Monoclinic TaNbMo10 from first principles

This crystal was built from NbMo5 (Cmmm) by replacing 50% of the Nb by Ta in an ordered pattern.

We optimised the atoms and lattice with plane-wave r2SCAN in our DFT code, keeping the symmetry. For comparison we relaxed it with the hybrid HSE06 (our DFT code), PBEsol (our DFT code) and the machine-learned potential PET-MAD-S 1.6.

Computing times, on virtual CPUs of a shared Intel Xeon server
Method | k-points | One run
r2SCAN (our DFT code) | 7×6×6 | 2.6 min on 2 CPUs
PBEsol (our DFT code) | 7×6×6 | 4.4 min on 1 CPU
r2SCAN+SOC (our DFT code) | 7×6×6 | 4.8 min on 4 CPUs
MS-B86bl (VASP) | 7×6×6 | not given
HSE06 (our DFT code) | 7×6×6 | 4.8 min on 12 CPUs
HSE12s (our DFT code) | 7×6×6 | 2.4 min on 16 CPUs
PET-MAD-S 1.6 | n/a | under 1 s on 1 CPU
One run is the wall time to compute the 12-atom cell from scratch, at fixed geometry with those k-points, plus any analysis of its bands, orbitals and charges, which differs between methods.

HSE06 tends to make a metal's bands too wide and its moments too large, so a GGA is often nearer to measurement. The density of states is a broadened average over interpolated bands, and can be 20% or more from the value at the Fermi level itself.

Monoclinic, C2/m (No. 12), with a = 8.978 Å, b = 8.971 Å, c = 5.258 Å, β = 115.1°
Ta 2a (0, 0, 0)
Nb 2b (0, 1/2, 0)
Mo 4e (1/4, 1/4, 0), 4i (0.165, 0, 0.661), 4i (0.335, 0, 0.337), 8j (0.084, 0.250, 0.336)

At 0 K, r2SCAN finds no imaginary vibration at the zone centre.

Property | Method and value
Formation energy (eV/atom) | r2SCAN gives −0.077, HSE06 gives −0.082, PBEsol gives −0.074, PET-MAD-S 1.6 gives −0.063
Volume per atom (Å³) | r2SCAN gives 15.98, HSE06 gives 15.76, PBEsol gives 15.65, PET-MAD-S 1.6 gives 16.07
Bulk modulus (GPa) | PBEsol gives 266, PET-MAD-S 1.6 gives 176
Density of states within 0.4 eV of E_F (states/eV per atom) | r2SCAN gives 0.50, HSE06 gives 0.41, PBEsol gives 0.54
Shear modulus (GPa) | PBEsol gives 117, PET-MAD-S 1.6 gives 91
Debye temperature from elasticity (K) | PBEsol gives 437, PET-MAD-S 1.6 gives 386

It has no band gap in r2SCAN, and the states at the Fermi level are mainly Mo d. It has none in HSE06 or HSE12s either.